Relaxed structures: B6P

Biaxial strain was applied to B6P in the (10-10) plane. Positive strain is tensile. The atoms and the rest of the lattice relaxed, so that the only stress is the imposed one.

B6P (R-3m), -2% biaxial strain in the (10-10) plane, relaxed in PBEsol (Quantum ESPRESSO):
{"group": "C2/m", "cell": {"a": 8.45, "b": 5.851, "c": 5.189, "beta": 113.7}, "sites": [["B", "4i", 0.0153, 0, 0.6742], ["B", "4i", 0.183, 0, 0.2799], ["B", "8j", 0.0486, 0.2351, 0.1825], ["B", "8j", 0.1696, 0.1567, 0.9841], ["P", "4i", 0.0974, 0.5, 0.4084]]}

B6P (R-3m), -1% biaxial strain in the (10-10) plane, relaxed in PBEsol (Quantum ESPRESSO):
{"group": "C2/m", "cell": {"a": 8.517, "b": 5.911, "c": 5.209, "beta": 114.4}, "sites": [["B", "4i", 0.0142, 0, 0.674], ["B", "4i", 0.1834, 0, 0.2813], ["B", "8j", 0.049, 0.2341, 0.1832], ["B", "8j", 0.1697, 0.1566, 0.9855], ["P", "4i", 0.0961, 0.5, 0.4067]]}

B6P (R-3m), +1% biaxial strain in the (10-10) plane, relaxed in PBEsol (Quantum ESPRESSO):
{"group": "C2/m", "cell": {"a": 8.654, "b": 6.03, "c": 5.249, "beta": 115.74}, "sites": [["B", "4i", 0.0123, 0, 0.6735], ["B", "4i", 0.1842, 0, 0.2837], ["B", "8j", 0.0497, 0.2323, 0.1845], ["B", "8j", 0.1697, 0.1565, 0.988], ["P", "4i", 0.0938, 0.5, 0.4036]]}

B6P (R-3m), +2% biaxial strain in the (10-10) plane, relaxed in PBEsol (Quantum ESPRESSO):
{"group": "C2/m", "cell": {"a": 8.724, "b": 6.09, "c": 5.27, "beta": 116.37}, "sites": [["B", "4i", 0.0113, 0, 0.6732], ["B", "4i", 0.1846, 0, 0.2848], ["B", "8j", 0.05, 0.2315, 0.1852], ["B", "8j", 0.1696, 0.1564, 0.989], ["P", "4i", 0.0927, 0.5, 0.4022]]}

B6P (R-3m), +2% biaxial strain in the (10-10) plane, other dimensions held, relaxed in PBEsol (Quantum ESPRESSO):
{"group": "C2/m", "cell": {"a": 8.729, "b": 6.09, "c": 5.288, "beta": 116.06}, "sites": [["B", "4i", 0.0116, 0, 0.6735], ["B", "4i", 0.1843, 0, 0.2839], ["B", "8j", 0.0497, 0.2317, 0.1846], ["B", "8j", 0.1695, 0.1565, 0.9887], ["P", "4i", 0.0934, 0.5, 0.4029]]}
